Relaxed structures: InSe

One point defect at a time was put into InSe: Se vacancy (site 2 of 2); In-on-Se antisite (site 2 of 2); In vacancy (site 2 of 2). The perfect cell has 28 atoms. Its lattice was held, and the atoms relaxed.

A neutral In-on-Se antisite (site 2 of 2) in InSe (R3m), 28-atom cell, relaxed in r2SCAN+D3(BJ) (VASP):
{"group": "R3", "cell": {"a": 10.645, "c": 25.311}, "sites": [["In", "3a", 0, 0, 0.0052], ["In", "3a", 0, 0, 0.1493], ["In", "3a", 0, 0, 0.2582], ["In", "9b", 0.0451, 0.8249, 0.923], ["In", "9b", 0.0487, 0.8137, 0.8103], ["In", "9b", 0.1411, 0.4262, 0.2508], ["In", "9b", 0.1448, 0.4256, 0.1405], ["Se", "3a", 0, 0, 0.7575], ["Se", "9b", 0.0467, 0.8112, 0.633], ["Se", "9b", 0.0526, 0.8103, 0.4256], ["Se", "9b", 0.1394, 0.4263, 0.97], ["Se", "9b", 0.154, 0.4382, 0.7579]]}

A neutral In-on-Se antisite (site 2 of 2) in InSe (R3m), 28-atom cell, relaxed in PBE+D3(BJ) (VASP):
{"group": "R3", "cell": {"a": 10.683, "c": 24.918}, "sites": [["In", "3a", 0, 0, 0.3097], ["In", "3a", 0, 0, 0.4204], ["In", "3a", 0, 0, 0.5641], ["In", "9b", 0.0489, 0.2403, 0.9862], ["In", "9b", 0.0532, 0.2401, 0.0985], ["In", "9b", 0.1465, 0.7132, 0.4296], ["In", "9b", 0.1592, 0.7098, 0.3153], ["Se", "3a", 0, 0, 0.8182], ["Se", "9b", 0.0487, 0.2438, 0.2656], ["Se", "9b", 0.0489, 0.2275, 0.4812], ["Se", "9b", 0.1443, 0.7142, 0.6025], ["Se", "9b", 0.145, 0.7197, 0.8158]]}

A neutral In vacancy (site 2 of 2) in InSe (R3m), 28-atom cell, relaxed in r2SCAN+D3(BJ) (VASP):
{"group": "R3", "cell": {"a": 10.645, "c": 25.311}, "sites": [["In", "3a", 0, 0, 0.0582], ["In", "9b", 0.0422, 0.8085, 0.6701], ["In", "9b", 0.0431, 0.8111, 0.7805], ["In", "9b", 0.148, 0.4326, 0.0025], ["In", "9b", 0.1484, 0.4319, 0.1128], ["Se", "3a", 0, 0, 0.618], ["Se", "3a", 0, 0, 0.8339], ["Se", "9b", 0.0513, 0.8109, 0.2842], ["Se", "9b", 0.0518, 0.8122, 0.498], ["Se", "9b", 0.1678, 0.459, 0.8071], ["Se", "9b", 0.1681, 0.4586, 0.6427]]}

A neutral In vacancy (site 2 of 2) in InSe (R3m), 28-atom cell, relaxed in PBE+D3(BJ) (VASP):
{"group": "R3", "cell": {"a": 10.683, "c": 24.918}, "sites": [["In", "3a", 0, 0, 0.9419], ["In", "9b", 0.049, 0.2346, 0.6657], ["In", "9b", 0.05, 0.2352, 0.5532], ["In", "9b", 0.142, 0.7094, 0.9971], ["In", "9b", 0.1453, 0.7109, 0.8846], ["Se", "3a", 0, 0, 0.1627], ["Se", "3a", 0, 0, 0.3841], ["Se", "9b", 0.0412, 0.2056, 0.8571], ["Se", "9b", 0.0429, 0.2065, 0.0265], ["Se", "9b", 0.1438, 0.7183, 0.3853], ["Se", "9b", 0.1459, 0.7186, 0.1663]]}
